Orthorhombic Si2AsP from first principles

Si2AsP was derived from GeP (I4mm) by making a 3 + 3 superlattice of P and As (110) planes, then replacing Ge by Si.

How was it computed?
We optimised the atoms and lattice with plane-wave r2SCAN in VASP, keeping the symmetry. For comparison we relaxed it with PBEsol (VASP) and the machine-learned potential PET-MAD-S 1.6.

Computing times, on virtual CPUs of a shared Intel Xeon server
Method | k-points | One run
r2SCAN (VASP) | 9×9×2 | not given
r2SCAN (GPAW) | 9×9×2 | 5.5 min on 4 CPUs
PBEsol (VASP) | 9×9×2 | not given
PET-MAD-S 1.6 | n/a | under 1 s on 1 CPU
One run is the wall time to compute the 12-atom cell from scratch, at fixed geometry with those k-points, plus any analysis of its bands, orbitals and charges, which differs between methods.

The formation energy's elemental references include orthorhombic P. The density of states is a broadened average over interpolated bands, and can be 20% or more from the value at the Fermi level itself.

Where are the atoms?
The crystal is orthorhombic (Amm2). Its primitive cell in extended XYZ format, in Å:
12
Lattice="3.7523 -0.0208 0 -0.4858 3.7207 0 0 0 14.8254" pbc="T T T"
As 1.998 1.528 14.762
As 1.998 1.528 5.005
As -0.119 3.397 2.471
P 1.976 1.547 9.884
P -0.143 3.418 7.481
P -0.143 3.418 12.286
Si -0.449 3.688 14.703
Si -0.449 3.688 5.064
Si 3.721 0.007 9.884
Si 1.667 1.82 2.471
Si 1.594 1.884 7.523
Si 1.594 1.884 12.244

What does the calculation predict?
Method | Formation energy (eV/atom) | Volume per atom (Å³) | Bulk modulus (GPa) | Density of states within 0.4 eV of E_F (states/eV per atom)
r2SCAN | 0.093 | 17.24 | n/a | 0.19
PBEsol | −0.008 | 16.90 | n/a | 0.21
PET-MAD-S 1.6 | 0.097 | 17.11 | 90 | n/a

It has no band gap in r2SCAN, and the states at the Fermi level are mainly Si p and Si s.

What is known of its stability?
At 0 K, PET-MAD-S 1.6 finds no imaginary vibration in a supercell of 48 atoms. In r2SCAN it is unstable against its elements.